Relaxed structures: AlGaP2

In AlGaP2, one Al atom in 8 was replaced by Si or Cd. All runs used one cell of 32 atoms, in which the atoms and the lattice relaxed.

Si substituting for Al in AlGaP2 (P-4m2), 1 in 8, relaxed in PBE:
{"group": "I-42m", "cell": {"a": 10.947, "c": 11.043}, "sites": [["Al", "2b", 0, 0, 0.5], ["Al", "4c", 0, 0.5, 0], ["Al", "8i", 0.249, 0.249, 0.9975], ["Ga", "16j", 0.0024, 0.2496, 0.7505], ["P", "8i", 0.1207, 0.1207, 0.1203], ["P", "8i", 0.1263, 0.1263, 0.6233], ["P", "16j", 0.1242, 0.374, 0.3749], ["Si", "2a", 0, 0, 0]]}

Cd substituting for Al in AlGaP2 (P-4m2), 1 in 8, relaxed in PBE:
{"group": "I-42m", "cell": {"a": 11.062, "c": 11.061}, "sites": [["Al", "2b", 0, 0, 0.5], ["Al", "4c", 0, 0.5, 0], ["Al", "8i", 0.2487, 0.2487, 0.5013], ["Cd", "2a", 0, 0, 0], ["Ga", "16j", 0.0015, 0.2513, 0.2515], ["P", "8i", 0.1237, 0.1237, 0.6252], ["P", "8i", 0.1319, 0.1319, 0.1315], ["P", "16j", 0.1234, 0.3741, 0.8768]]}
